Relaxed structures: YScCl6

Sheets with different numbers of (0001) layers were taken from layered YScCl6, stacked as in the bulk. Each sheet stands free in vacuum, and its atoms and in-plane lattice relaxed.

A sheet of YScCl6 (R3), 1 layer, relaxed in PBE+D3(BJ) (GPAW):
8
Lattice="6.5759 0 0 -3.288 5.6949 0 0 0 15.8703" pbc="T T F"
Cl 2.191 0.188 6.483
Cl 5.318 1.804 6.483
Cl 2.355 3.704 6.483
Y 0 0 7.933
Sc 3.288 1.898 7.933
Cl 4.385 0.188 9.384
Cl 1.258 1.804 9.384
Cl 4.221 3.703 9.384

A sheet of YScCl6 (R3), 2 layers, relaxed in PBE+D3(BJ) (GPAW):
16
Lattice="6.5679 0 0 -3.2839 5.688 0 0 0 21.7222" pbc="T T F"
Cl 2.188 0.184 6.435
Cl 5.314 1.803 6.435
Cl 2.35 3.701 6.435
Y 0 0 7.891
Sc 3.284 1.896 7.882
Cl 4.373 0.179 9.33
Cl 1.253 1.811 9.33
Cl 4.226 3.697 9.33
Cl -1.077 2.066 12.392
Cl 2.033 3.722 12.392
Cl -0.956 5.588 12.392
Y 3.284 1.896 13.818
Sc 0 3.792 13.837
Cl 1.102 2.084 15.282
Cl -2.031 3.692 15.282
Cl 0.928 5.601 15.282
